Ti5ZnGe2 (I4/mmm)

This crystal was derived from Ti5ZnGa2 (I4/mmm) by replacing Ga by Ge.

How was it computed?
The geometry is from r2SCAN (VASP, 500 eV cutoff) under symmetry constraints. Values from PBEsol (VASP) and the machine-learned potential SevenNet-0 follow a separate relaxation.

Computing times, on virtual CPUs of a shared Intel Xeon server
Method | k-points | One run
r2SCAN (VASP) | 10×10×10 | not given
r2SCAN (GPAW) | 10×10×10 | 12 min on 8 CPUs
PBEsol (VASP) | 10×10×10 | not given
SevenNet-0 | n/a | under 1 s on 1 CPU
One run is the wall time to compute the 8-atom cell from scratch, at fixed geometry with those k-points, plus any analysis of its bands, orbitals and charges, which differs between methods.

The density of states is a broadened average over interpolated bands, and can be 20% or more from the value at the Fermi level itself.

Where are the atoms?
The crystal is tetragonal (I4/mmm). Its primitive cell in extended XYZ format, in Å:
8
Lattice="0 -3.9767 0 -3.9767 0 0 1.9883 -1.9883 -8.0214" pbc="T T T"
Ti 0 0 0
Ti -1.988 -3.977 -5.963
Ti 0 -1.988 -2.059
Ti 0 -1.988 -5.963
Ti -1.988 -3.977 -2.059
Zn -1.988 -1.988 0
Ge -1.988 -1.988 -4.031
Ge 0 -3.977 -3.99

What is known of its stability?
At 0 K, SevenNet-0 finds no imaginary vibration in a supercell of 32 atoms.

What does the calculation predict?
Property | Method and value
Formation energy (eV/atom) | r2SCAN gives −0.281, PBEsol gives −0.316, SevenNet-0 gives −0.416
Volume per atom (Å³) | r2SCAN gives 15.86, PBEsol gives 15.39, SevenNet-0 gives 15.82
Bulk modulus (GPa) | SevenNet-0 gives 125
Density of states at E_F (states/eV per atom) | r2SCAN gives 0.91, PBEsol gives 0.98

It has no band gap in r2SCAN, and the states at the Fermi level are mainly Ti d.